Relaxed structures: HfS2

In HfS2, every Hf atom was replaced by Ti, Zr or Sn. Each began in the structure of HfS2, and the atoms and the lattice relaxed within its symmetry.

HfS2 (P-3m1), relaxed in LDA (SIESTA):
{"group": "P-3m1", "cell": {"a": 3.55, "c": 5.637}, "sites": [["Hf", "1a", 0, 0, 0], ["S", "2d", "1/3", "2/3", 0.2572]]}

TiS2 (P-3m1), held on the lattice of HfS2, relaxed in PBE+D3(BJ) (VASP):
{"group": "P-3m1", "cell": {"a": 3.598, "c": 5.756}, "sites": [["S", "2d", "1/3", "2/3", 0.2326], ["Ti", "1a", 0, 0, 0]]}

TiS2 (P-3m1), held on the lattice of HfS2, relaxed in LDA (SIESTA):
{"group": "P-3m1", "cell": {"a": 3.55, "c": 5.637}, "sites": [["S", "2d", "1/3", "2/3", 0.2379], ["Ti", "1a", 0, 0, 0]]}
